Computed properties of TiMo2Cu (P4mm)

This crystal was built from TiNb2Cu (P4mm) by replacing Nb by Mo.

The geometry is from r2SCAN (VASP, 500 eV cutoff) under symmetry constraints. Single-point runs followed with RPA@r2SCAN (VASP). Values from PBEsol (VASP) and the machine-learned potential PET-OMat-S follow a separate relaxation.

Computing times, on virtual CPUs of a shared Intel Xeon server
Method | k-points | One run
r2SCAN (VASP) | 12×12×7 | 3.3 min on 2 CPUs
PBEsol (VASP) | 12×12×7 | 78 s on 1 CPU
MS-B86bl (VASP) | 12×12×7 | 3.6 min on 4 CPUs
RPA@r2SCAN (VASP) | n/a | 53 min on 16 CPUs
PET-OMat-S | n/a | under 1 s on 1 CPU
One run is the wall time to compute the 4-atom cell from scratch, at fixed geometry with those k-points, plus any analysis of its bands, orbitals and charges, which differs between methods. The RPA's time for a cell covers about twenty starts of its program, on the primitive cell and several k-meshes, which count as one run.

The RPA's numerical error is about 5 meV per atom in a crystal with a clear gap and 15 in one without, or at times three times that, so it doesn't resolve smaller differences. The Fermi velocity is from interpolated bands, which at times puts it 10 to 20% too low. The density of states is a broadened average over interpolated bands, and can be 20% or more from the value at the Fermi level itself.

data_TiMo2Cu
_symmetry_space_group_name_H-M 'P4mm'
_symmetry_Int_Tables_number 99
_cell_length_a 3.181
_cell_length_b 3.181
_cell_length_c 5.867
_cell_angle_alpha 90
_cell_angle_beta 90
_cell_angle_gamma 90
loop_
_atom_site_label
_atom_site_fract_x
_atom_site_fract_y
_atom_site_fract_z
Ti1 0 0 0.0062
Cu1 0.5 0.5 0.2415
Mo1 0 0 0.4998
Mo2 0.5 0.5 0.739

At 0 K, PET-OMat-S finds no imaginary vibration in a supercell of 16 atoms.

Property | Method and value
Formation energy (eV/atom) | r2SCAN gives 0.006, PBEsol gives −0.008, RPA@r2SCAN gives 0.032, PET-OMat-S gives −0.015
Volume per atom (Å³) | r2SCAN gives 14.84, PBEsol gives 14.50, PET-OMat-S gives 14.98
Bulk modulus (GPa) | PET-OMat-S gives 177
Density of states at E_F (states/eV per atom) | r2SCAN gives 0.90, PBEsol gives 0.91
Mean Fermi velocity (10⁵ m/s) | r2SCAN gives 2.5, PBEsol gives 2.5

It has no band gap in r2SCAN, and the states at the Fermi level are mainly Mo d and Ti d.